Orthorhombic SrV2O4 from first principles

SrV2O4 was built from CaV2O4 (Cmcm) by replacing Ca by Sr.

Method
The geometry is from PBEsol (420 eV cutoff) under symmetry constraints. Values from the machine-learned potential PET-OMat-S and r2SCAN follow a separate relaxation.

Computing times, on virtual CPUs of a shared AMD EPYC server
Method | k-points | One run
PBEsol | 12×12×4 | 85 s on 2 CPUs
r2SCAN | 12×12×4 | 80 s on 2 CPUs
PET-OMat-S | n/a | under 1 s on 1 CPU
One run is the wall time to compute the 14-atom cell from scratch, at fixed geometry with those k-points, plus any analysis of its bands, orbitals and charges, which differs between methods.

PBEsol often misses the gap of magnetic compounds like this one. Bulk SrV2O4 was computed with parallel spins. At its relaxed geometry under PBEsol, the lower of two antiparallel starts ends about 15 meV per magnetic atom higher, and no other order was tried.

Structure
The crystal is orthorhombic (Cmcm). Its primitive cell in extended XYZ format, in Å:
14
Lattice="1.5475 -4.8776 0 1.5475 4.8776 0 0 0 10.0866" pbc="T T T"
O 0 0 0
O 0 0 5.043
O 1.548 -0.83 2.522
O 1.548 0.83 7.565
O 1.548 -2.308 6.056
O 1.548 2.308 4.031
O 1.548 2.308 1.012
O 1.548 -2.308 9.074
Sr 1.548 -3.783 2.522
Sr 1.548 3.783 7.565
V 1.548 -1.293 0.696
V 1.548 1.293 9.391
V 1.548 1.293 5.739
V 1.548 -1.293 4.348

Properties
Property | PBEsol | PET-OMat-S | r2SCAN
Formation energy (eV/atom) | −2.469 | n/a | −2.774
Spin moment per atom (μB) | 0.53 | n/a | 0.57
Volume per atom (Å³) | 10.88 | 11.89 | 11.22
Bulk modulus (GPa) | 122 | n/a | 180

It has no band gap in PBEsol, and the states at the Fermi level are mainly V d. The hybrid HSE06 in a DFT program has no result, as its electronic state failed the program's own checks. PBEsol+DMFT in the program w2dynamics has no result, as its self-consistent loop didn't settle.

Stability
At 0 K, PBEsol finds no imaginary vibration at the zone centre, though PET-OMat-S finds it unstable, with imaginary vibration at the zone centre (down to 211i cm⁻¹).